Ca2Hf3O8 (C2/m)

The starting structure is a calculated one, made by putting other elements into a structure from the Materials Project or the Crystallography Open Database and relaxing it with the learned potential PET-OMat.

r2SCAN: meta-GGA DFT (VASP), gave the structure
G0W0@r2SCAN: many-body GW (VASP), at the r2SCAN geometry
PBEsol: plane-wave DFT (Quantum ESPRESSO), relaxed for itself

Computing times, on virtual CPUs of a shared Intel Xeon server
Method | k-points | One run
r2SCAN (VASP) | 5×5×5 | not given
PBEsol (Quantum ESPRESSO) | 5×5×5 | 2.1 min on 8 CPUs
HSE06 (VASP) | 3×3×3 | not given
G0W0@r2SCAN (VASP) | 3×3×4 | not given
One run is the wall time to compute the 13-atom cell from scratch, at fixed geometry with those k-points, plus any analysis of its bands, orbitals and charges, which differs between methods.

The G0W0@r2SCAN gap is rough, as its basis and k-mesh aren't fully converged.

Method | Band gap (eV) | Formation energy (eV/atom) | Volume per atom (Å³) | Harmonic-mean electron mass (m_e)
r2SCAN | 4.80 | −3.728 | 14.01 | 0.988
G0W0@r2SCAN | 6.41 | n/a | n/a | n/a
PBEsol | 4.21 | −3.480 | 13.91 | 0.937

In r2SCAN the gap is indirect; the valence edge is mainly O p; the conduction edge is mainly Hf d.

At 0 K, PBEsol finds no imaginary vibration at the zone centre.

The crystal is monoclinic (C2/m). Its primitive cell in extended XYZ format, in Å:
13
Lattice="5.6516 -3.2156 -0.0004 5.6516 3.2156 -0.0004 -1.9194 0 5.0118" pbc="T T T"
O 0.345 0 2.065
O 9.039 0 2.946
O 3.396 0 2.823
O 5.988 0 2.188
O 5.164 -1.807 4.492
O 4.22 1.807 0.519
O 4.22 -1.807 0.519
O 5.164 1.807 4.492
Ca 1.533 0 4.245
Ca 7.851 0 0.766
Hf 0 0 0
Hf 4.692 -1.52 2.505
Hf 4.692 1.52 2.505

Ca has 6 O at 2.34 to 2.48 Å; Hf has 6 O at 2.02 to 2.18 Å.